Computed properties of TiZrV2N4 (P3m1)

TiZrV2N4 was derived from TiNbV2N4 (P3m1; itself made from NbN by substitution) by replacing Nb by Zr.

Method
Our DFT code relaxed the cell in r2SCAN, with our DFT code's soft PAW datasets, plane waves to 500 eV, Gaussian smearing of 0.1 eV. A copy was also relaxed with PBEsol (our DFT code).

Computing times, on virtual CPUs of a shared AMD EPYC server
Method | k-points | One run
r2SCAN (our DFT code) | 12×12×5 | 54 s on 1 CPU
PBEsol (our DFT code) | 12×12×5 | 40 s on 1 CPU
TPSS (VASP) | 12×12×5 | not given
HSE06 (our DFT code) | 10×10×4 | 74 s on 4 CPUs
PBEsol+DMFT (w2dynamics) | 14×14×6 | not given
One run is the wall time to compute the 8-atom cell from scratch, at fixed geometry with those k-points, plus any analysis of its bands, orbitals and charges, which differs between methods. DMFT's k-points and times are for primitive cells, which can have fewer atoms, and one run covers its bands and all the iterations of its loop.

The resistivity is only the part that phonons cause in a perfect, ordered crystal, by the Boltzmann equation with harmonic phonons and no thermal expansion. In tests, half of 74 compounds measured 1.1 to 2 times r2SCAN's value, or 1.2 to 2.1 times PBEsol's, in part from their defects. A quarter measured more, carbides often several times as much, and a few about a third less than was computed. With a mean free path under about 3 nm a real metal's resistivity begins to saturate. That is left out, and may be why PBEsol puts titanium's and vanadium's about 25% high. The mean over directions is the inverse of the mean conductivity, and is near a polycrystal's value.

Structure
The crystal is trigonal, P3m1 (No. 156), with a = 3.530 Å, c = 8.496 Å. Its sites are N 1b (1/3, 2/3, 0.234), 1c (2/3, 1/3, 0.468), 1b (1/3, 2/3, 0.710), 1c (2/3, 1/3, 0.971); Ti 1c (2/3, 1/3, 0.703); V 1c (2/3, 1/3, 0.241), 1b (1/3, 2/3, 0.466); Zr 1b (1/3, 2/3, 0.977).

Properties
Method | Formation energy (eV/atom) | Volume per atom (Å³) | Resistivity from phonons at 300 K (mean over directions), in μΩ cm | Bulk modulus (GPa)
r2SCAN | −1.435 | 11.46 | n/a | n/a
PBEsol | −1.399 | 11.23 | 51.9 | 238

It has no band gap in r2SCAN. It has none in HSE06 either. The tight-binding model GFN1-xTB has no result, as it relaxes the parent to another structure. Dynamical mean-field theory (PBEsol+DMFT in w2dynamics; U = 4.6 eV and J = 0.57 eV on Ti d; U = 5.8 eV and J = 0.64 eV on V d; a static U of 6 eV on N p) describes the paramagnet at 600 K. Such results depend on U and J, and some true Mott insulators stay metals. The paramagnet is a Fermi liquid. It has a mass enhancement of 1.4 and no large unscreened d moment.

Stability
At 0 K, r2SCAN finds an imaginary vibration in a supercell of 256 atoms, which may only come from too few k-points, though PBEsol finds no imaginary vibration in a supercell of 256 atoms.